Relaxed structures: VS2

A second layer was laid on a sheet of VS2, in different stackings. The atoms and the in-plane lattice relaxed, and the threefold axis kept the layers from sliding.

A sheet of VS2, spin-polarized, relaxed in PBE+D3(BJ) (VASP):
3
Lattice="-1.5706 2.7204 0 -1.5706 -2.7204 0 0 0 15.8304" pbc="T T F"
S 0 0 6.438
V -1.571 0.907 7.915
S -1.571 -0.907 9.393

A sheet of VS2, two layers, parallel, S over S, relaxed in PBE+D3(BJ) (VASP):
6
Lattice="-1.5665 2.7133 0 -1.5665 -2.7133 0 0 0 22.5734" pbc="T T F"
S -1.567 0.904 6.696
V -1.567 -0.904 8.182
S 0 0 9.649
S 0 0 12.924
V -1.567 0.904 14.391
S -1.567 -0.904 15.878

A sheet of VS2, two layers, parallel, S over V, relaxed in PBE+D3(BJ) (VASP):
6
Lattice="-1.5647 2.7101 0 -1.5647 -2.7101 0 0 0 21.8734" pbc="T T F"
S -1.565 0.903 6.528
V -1.565 -0.903 8.015
S 0 0 9.486
S -1.565 -0.903 12.388
V 0 0 13.858
S -1.565 0.903 15.345

A sheet of VS2, two layers, parallel, S over a deeper S, relaxed in PBE+D3(BJ) (VASP):
6
Lattice="-1.5669 2.7139 0 -1.5669 -2.7139 0 0 0 21.8734" pbc="T T F"
S -1.567 0.905 6.64
V -1.567 -0.905 8.129
S 0 0 9.591
S -1.567 0.905 12.283
V -1.567 -0.905 13.745
S 0 0 15.233

A sheet of VS2, two layers, turned 180°, S over S, relaxed in PBE+D3(BJ) (VASP):
6
Lattice="-1.5667 2.7135 0 -1.5667 -2.7135 0 0 0 22.5734" pbc="T T F"
S -1.567 0.905 6.69
V -1.567 -0.905 8.177
S 0 0 9.643
S 0 0 12.93
V -1.567 -0.905 14.396
S -1.567 0.905 15.883
